Gd2Os2GaB2 (C2/c)

The starting structure is that of La2Os2AlB2 (C2/c), with La replaced by Gd, and Al replaced by Ga.

VASP relaxed the atoms and the lattice in PBE+U, with PBE PAW potentials (B, Ga_d, Gd, Os), a 520 eV cutoff, Gaussian smearing of 0.1 eV, U = 6 eV on Gd f and 5×5×3 k-points along the computed cell's own vectors. The spins are collinear and spin–orbit coupling is left out, so no moment has an orbital part. An atom's moment is the part within a sphere round it, so the atoms' moments needn't add up to the cell's. In a test, a search of spin orders like the one below ended with antiparallel spins for three in four known antiferromagnets, and with parallel ones for seven in eight ferromagnets.

Computing times, on virtual CPUs of a shared Intel Xeon server
Method | k-points | Work | Runs | Total CPU time
PBE+U (VASP) | 5×5×3 | 1 cell of 28 atoms, relaxed | 5 | 66 h
A total includes any relaxation, mostly from another method's geometry, and further runs for band edges, spin states, other properties or references, whose cells and meshes can differ.

The PBE+U formation energy is against the pure elements, each relaxed by the same method, and has no fitted corrections. In a test on known compounds, such values lay typically 0.05 eV per atom from measured enthalpies, and over 0.18 in one case of ten. It doesn't show whether the crystal is stable against other compounds.

The crystal is monoclinic (C2/c). Its 28-atom cell in JSON:
{"lattice_angstrom": [[8.2683, -2.9945, -0.0563], [8.2683, 2.9945, -0.0563], [-4.2081, 0.0, 9.2961]], "species": ["B", "B", "B", "B", "B", "B", "B", "B", "Ga", "Ga", "Ga", "Ga", "Gd", "Gd", "Gd", "Gd", "Gd", "Gd", "Gd", "Gd", "Os", "Os", "Os", "Os", "Os", "Os", "Os", "Os"], "fractional": [[0.4967, 0.727, 0.9367], [0.273, 0.5033, 0.5633], [0.5033, 0.273, 0.0633], [0.727, 0.4967, 0.4367], [0.7168, 0.8988, 0.6248], [0.1012, 0.2832, 0.8752], [0.2832, 0.1012, 0.3752], [0.8988, 0.7168, 0.1248], [0.1756, 0.978, 0.6081], [0.022, 0.8244, 0.8919], [0.8244, 0.022, 0.3919], [0.978, 0.1756, 0.1081], [0.5796, 0.917, 0.8514], [0.083, 0.4204, 0.6486], [0.4204, 0.083, 0.1486], [0.917, 0.5796, 0.3514], [0.5495, 0.3374, 0.8366], [0.6626, 0.4505, 0.6634], [0.4505, 0.6626, 0.1634], [0.3374, 0.5495, 0.3366], [0.1499, 0.004, 0.8674], [0.996, 0.8501, 0.6326], [0.8501, 0.996, 0.1326], [0.004, 0.1499, 0.3674], [0.5008, 0.8426, 0.5178], [0.1574, 0.4992, 0.9822], [0.4992, 0.1574, 0.4822], [0.8426, 0.5008, 0.0178]]}

Spin moments in μB, in the same order of atoms:
PBE+U: −0.01 −0.01 −0.01 −0.01 −0.01 −0.01 −0.01 −0.01 −0.01 −0.01 −0.01 −0.01 6.92 6.92 6.92 6.92 6.94 6.94 6.94 6.94 −0.08 −0.08 −0.08 −0.08 −0.09 −0.09 −0.09 −0.09

Property | Method and value
Net spin moment of the 28-atom cell | PBE+U gives 57.29 μB
Formation energy | PBE+U gives −0.465 eV/atom
Volume | PBE+U gives 16.39 Å³ per atom

In PBE+U the state given has parallel spins, and no gap or one of under 0.1 eV. Its spins started with sizes of 7 μB on Gd. The crystal was first relaxed from a start with parallel spins, and two other patterns of signs were then tried at that geometry. The first state is the one given. The nearest other had antiparallel spins that don't cancel, with a net moment of 42.91 μB for this cell, and lay 2 meV per atom of Gd above it. So small a difference leaves the true order open. The relaxation kept the symmetry of the atoms and their starting spins. Any distortions of under 0.02 Å were then averaged out.